Relaxed structures: RuAl2

The amount of Pd in RuAl2 was varied, by putting it in place of one Al atom in cells of 27, 15 and 6 atoms. In each cell the atoms and the lattice relaxed.

RuAl2 (I4/mmm), relaxed in SOGGA (VASP):
{"group": "I4/mmm", "cell": {"a": 3.114, "c": 8.417}, "sites": [["Al", "4e", 0, 0, 0.3408], ["Ru", "2a", 0, 0, 0]]}

RuAl2 (I4/mmm), relaxed in MS2 (GPAW):
{"group": "I4/mmm", "cell": {"a": 3.127, "c": 8.469}, "sites": [["Al", "4e", 0, 0, 0.3407], ["Ru", "2a", 0, 0, 0]]}

RuAl2 (I4/mmm), relaxed in revM06 (VASP):
{"group": "I4/mmm", "cell": {"a": 3.105, "c": 8.377}, "sites": [["Al", "4e", 0, 0, 0.3426], ["Ru", "2a", 0, 0, 0]]}

Pd substituting for Al in RuAl2 (I4/mmm), 5.56% Pd, relaxed in r2SCAN (VASP):
{"group": "I4mm", "cell": {"a": 9.254, "c": 8.718}, "sites": [["Al", "2a", 0, 0, 0.0046], ["Al", "8c", 0.1562, 0.1562, 0.5233], ["Al", "8c", 0.175, 0.175, 0.8315], ["Al", "8d", 0, 0.318, 0.3116], ["Al", "8d", 0, 0.3462, 0.0014], ["Pd", "2a", 0, 0, 0.3522], ["Ru", "2a", 0, 0, 0.6991], ["Ru", "8c", 0.1693, 0.1693, 0.1412], ["Ru", "8d", 0, 0.3347, 0.6771]]}

Pd substituting for Al in RuAl2 (I4/mmm), 5.56% Pd, relaxed in PBEsol (Quantum ESPRESSO):
{"group": "I4mm", "cell": {"a": 9.236, "c": 8.727}, "sites": [["Al", "2a", 0, 0, 0.0044], ["Al", "8c", 0.1557, 0.1557, 0.5245], ["Al", "8c", 0.1754, 0.1754, 0.8319], ["Al", "8d", 0, 0.3166, 0.3106], ["Al", "8d", 0, 0.3471, 0.0009], ["Pd", "2a", 0, 0, 0.3509], ["Ru", "2a", 0, 0, 0.7], ["Ru", "8c", 0.1693, 0.1693, 0.1399], ["Ru", "8d", 0, 0.3349, 0.6783]]}

Pd substituting for Al in RuAl2 (I4/mmm), 5.56% Pd, relaxed in SOGGA (VASP):
{"group": "I4mm", "cell": {"a": 9.224, "c": 8.696}, "sites": [["Al", "2a", 0, 0, 0.005], ["Al", "8c", 0.1561, 0.1561, 0.523], ["Al", "8c", 0.1749, 0.1749, 0.8315], ["Al", "8d", 0, 0.3177, 0.3119], ["Al", "8d", 0, 0.3462, 0.0013], ["Pd", "2a", 0, 0, 0.35], ["Ru", "2a", 0, 0, 0.6985], ["Ru", "8c", 0.1691, 0.1691, 0.1417], ["Ru", "8d", 0, 0.3348, 0.6772]]}

Pd substituting for Al in RuAl2 (I4/mmm), 5.56% Pd, relaxed in LDA (VASP):
{"group": "I4mm", "cell": {"a": 9.181, "c": 8.679}, "sites": [["Al", "2a", 0, 0, 0.0048], ["Al", "8c", 0.1554, 0.1554, 0.5249], ["Al", "8c", 0.1756, 0.1756, 0.8319], ["Al", "8d", 0, 0.3161, 0.3102], ["Al", "8d", 0, 0.3474, 0.0008], ["Pd", "2a", 0, 0, 0.351], ["Ru", "2a", 0, 0, 0.7004], ["Ru", "8c", 0.1693, 0.1693, 0.1395], ["Ru", "8d", 0, 0.335, 0.6786]]}

Pd substituting for Al in RuAl2 (I4/mmm), 5.56% Pd, relaxed in HSE06 (VASP):
{"group": "I4mm", "cell": {"a": 9.231, "c": 8.71}, "sites": [["Al", "2a", 0, 0, 0.0078], ["Al", "8c", 0.1564, 0.1564, 0.5243], ["Al", "8c", 0.1746, 0.1746, 0.8309], ["Al", "8d", 0, 0.3185, 0.3102], ["Al", "8d", 0, 0.3467, 0.0019], ["Pd", "2a", 0, 0, 0.3525], ["Ru", "2a", 0, 0, 0.6989], ["Ru", "8c", 0.1696, 0.1696, 0.1409], ["Ru", "8d", 0, 0.3347, 0.677]]}

Pd substituting for Al in RuAl2 (I4/mmm), 10% Pd, relaxed in r2SCAN (VASP):
{"group": "I4", "cell": {"a": 6.914, "c": 8.686}, "sites": [["Al", "2a", 0, 0, 0.5423], ["Al", "8c", 0.0955, 0.7114, 0.0448], ["Al", "8c", 0.103, 0.6926, 0.3544], ["Pd", "2a", 0, 0, 0.8861], ["Ru", "2a", 0, 0, 0.2232], ["Ru", "8c", 0.0993, 0.6979, 0.6879]]}

Pd substituting for Al in RuAl2 (I4/mmm), 10% Pd, relaxed in PBEsol (Quantum ESPRESSO):
{"group": "I4", "cell": {"a": 6.905, "c": 8.67}, "sites": [["Al", "2a", 0, 0, 0.5426], ["Al", "8c", 0.0954, 0.7117, 0.0449], ["Al", "8c", 0.1032, 0.6926, 0.3544], ["Pd", "2a", 0, 0, 0.8854], ["Ru", "2a", 0, 0, 0.2232], ["Ru", "8c", 0.099, 0.6981, 0.6879]]}

Pd substituting for Al in RuAl2 (I4/mmm), 10% Pd, relaxed in SOGGA (VASP):
{"group": "I4", "cell": {"a": 6.892, "c": 8.651}, "sites": [["Al", "2a", 0, 0, 0.5429], ["Al", "8c", 0.0956, 0.7115, 0.0443], ["Al", "8c", 0.1029, 0.6931, 0.3547], ["Pd", "2a", 0, 0, 0.8844], ["Ru", "2a", 0, 0, 0.2219], ["Ru", "8c", 0.0989, 0.6983, 0.6887]]}

Pd substituting for Al in RuAl2 (I4/mmm), 10% Pd, relaxed in LDA (VASP):
{"group": "I4", "cell": {"a": 6.867, "c": 8.612}, "sites": [["Al", "2a", 0, 0, 0.5432], ["Al", "8c", 0.0954, 0.7121, 0.0448], ["Al", "8c", 0.1033, 0.6925, 0.3543], ["Pd", "2a", 0, 0, 0.8853], ["Ru", "2a", 0, 0, 0.2234], ["Ru", "8c", 0.099, 0.6981, 0.688]]}

Pd substituting for Al in RuAl2 (I4/mmm), 10% Pd, relaxed in HSE06 (VASP):
{"group": "I4", "cell": {"a": 6.889, "c": 8.697}, "sites": [["Al", "2a", 0, 0, 0.545], ["Al", "8c", 0.0951, 0.7119, 0.0461], ["Al", "8c", 0.1044, 0.6923, 0.353], ["Pd", "2a", 0, 0, 0.8868], ["Ru", "2a", 0, 0, 0.2237], ["Ru", "8c", 0.0996, 0.6971, 0.6871]]}

Pd substituting for Al in RuAl2 (I4/mmm), 25% Pd, spin-polarized, relaxed in r2SCAN (VASP):
6
Lattice="-2.9901 2.9901 0 -2.9982 -2.9982 0 1.4991 1.4991 4.6859" pbc="T T T"
Ru 0 0 0.031
Ru -2.994 -0.004 0.109
Al -1.499 -1.499 1.459
Al -1.495 1.495 1.473
Pd 0 0 2.938
Al -2.994 -0.004 3.363

Pd substituting for Al in RuAl2 (I4/mmm), 25% Pd, spin-polarized, relaxed in PBEsol (Quantum ESPRESSO):
6
Lattice="-2.9701 2.9701 0 -2.9749 -2.9749 0 1.4874 1.4874 4.7268" pbc="T T T"
Ru 0 0 0.042
Ru -2.972 -0.002 0.093
Al -1.487 -1.487 1.469
Al -1.485 1.485 1.484
Pd 0 0 2.967
Al -2.972 -0.002 3.4

Pd substituting for Al in RuAl2 (I4/mmm), 25% Pd, spin-polarized, relaxed in SOGGA (VASP):
6
Lattice="-2.9731 2.9731 0 -2.9805 -2.9805 0 1.4902 1.4902 4.6692" pbc="T T T"
Ru 0 0 0.033
Ru -2.977 -0.004 0.092
Al -1.49 -1.49 1.46
Al -1.487 1.487 1.47
Pd 0 0 2.943
Al -2.977 -0.004 3.34

Pd substituting for Al in RuAl2 (I4/mmm), 25% Pd, spin-polarized, relaxed in LDA (VASP):
6
Lattice="-2.9545 2.9545 0 -2.9594 -2.9594 0 1.4797 1.4797 4.6862" pbc="T T T"
Ru 0 0 0.038
Ru -2.957 -0.002 0.092
Al -1.48 -1.48 1.457
Al -1.477 1.477 1.474
Pd 0 0 2.94
Al -2.957 -0.002 3.371

Pd substituting for Al in RuAl2 (I4/mmm), 25% Pd, spin-polarized, relaxed in MS2 (GPAW):
6
Lattice="-2.9839 2.9839 0 -2.992 -2.992 0 1.496 1.496 4.708" pbc="T T T"
Ru 0 0 0.036
Ru -2.988 -0.004 0.084
Al -1.496 -1.496 1.468
Al -1.492 1.492 1.483
Pd 0 0 2.965
Al -2.988 -0.004 3.379

Pd substituting for Al in RuAl2 (I4/mmm), 25% Pd, spin-polarized, relaxed in revM06 (VASP):
6
Lattice="-2.9711 2.9711 0 -2.9708 -2.9708 0 1.4854 1.4854 4.7446" pbc="T T T"
Ru -2.971 0 0.11
Ru 0 0 0.053
Al -1.485 -1.485 1.401
Al -1.486 1.486 1.474
Pd 0 0 2.952
Al -2.971 0 3.499

Pd substituting for Al in RuAl2 (I4/mmm), 25% Pd, spin-polarized, relaxed in HSE06 (VASP):
6
Lattice="-2.9883 2.9883 0 -2.9907 -2.9907 0 1.4954 1.4954 4.6892" pbc="T T T"
Ru 0 0 0.038
Ru -2.99 -0.001 0.11
Al -1.495 -1.495 1.417
Al -1.494 1.494 1.466
Pd 0 0 2.939
Al -2.99 -0.001 3.409
